Crystal record: Nb6AgPd3 (Amm2)

Nb6AgPd3 was modelled from Nb3Ag2 (I4/mmm) by replacing 75% of the Ag by Hg in an ordered pattern, then replacing Hg by Pd.

Method
r2SCAN: meta-GGA DFT (our DFT code), gave the structure
HSE06: hybrid DFT (our DFT code), relaxed for itself
PBEsol: plane-wave DFT (our DFT code), relaxed for itself

Computing times, on virtual CPUs of a shared AMD EPYC server
Method | k-points | One run
r2SCAN (our DFT code) | 6×6×6 | 1.9 min on 1 CPU
PBEsol (our DFT code) | 6×6×6 | 86 s on 1 CPU
r2SCAN-L (VASP) | 6×6×6 | not given
r2SCAN+SOC (our DFT code) | 6×6×6 | 2.7 min on 2 CPUs
HSE06 (our DFT code) | 6×6×6 | 94 s on 8 CPUs
HSEsol+SOC (our DFT code) | 6×6×6 | 7.1 min on 16 CPUs
One run is the wall time to compute the 10-atom cell from scratch, at fixed geometry with those k-points, plus any analysis of its bands, orbitals and charges, which differs between methods.

HSE06 tends to make a metal's bands too wide and its moments too large, so a GGA is often nearer to measurement. The density of states is a broadened average over interpolated bands, and can be 20% or more from the value at the Fermi level itself.

Structure
The crystal is orthorhombic (Amm2). Its primitive cell in JSON:
{"lattice_angstrom": [[-3.3114, 3.3114, 0.0], [-3.3132, -3.3132, 0.0], [-1.6566, -1.6566, 7.7458]], "species": ["Nb", "Nb", "Nb", "Nb", "Nb", "Nb", "Pd", "Pd", "Pd", "Ag"], "fractional": [[0.0, 0.9987, 0.0026], [0.5, 0.5014, 0.9973], [0.0, 0.6015, 0.797], [0.5, 0.1014, 0.7973], [0.5, 0.8971, 0.2058], [0.0, 0.3941, 0.2118], [0.0, 0.8013, 0.3974], [0.5, 0.3027, 0.3945], [0.0, 0.1967, 0.6067], [0.5, 0.7052, 0.5896]]}

Properties
Property | Method and value
Formation energy (eV/atom) | r2SCAN gives −0.175, HSE06 gives −0.227, PBEsol gives −0.174
Volume per atom (Å³) | r2SCAN gives 17.00, HSE06 gives 16.89, PBEsol gives 16.57
Bulk modulus (GPa) | r2SCAN gives 179, PBEsol gives 190
Density of states at E_F (states/eV per atom) | r2SCAN gives 0.72, HSE06 gives 0.54, PBEsol gives 0.77

It has no band gap in r2SCAN, and the states at the Fermi level are mainly Nb d. It has none in HSE06 or HSEsol+SOC either.

Stability
At 0 K, PBEsol finds no imaginary vibration at the zone centre.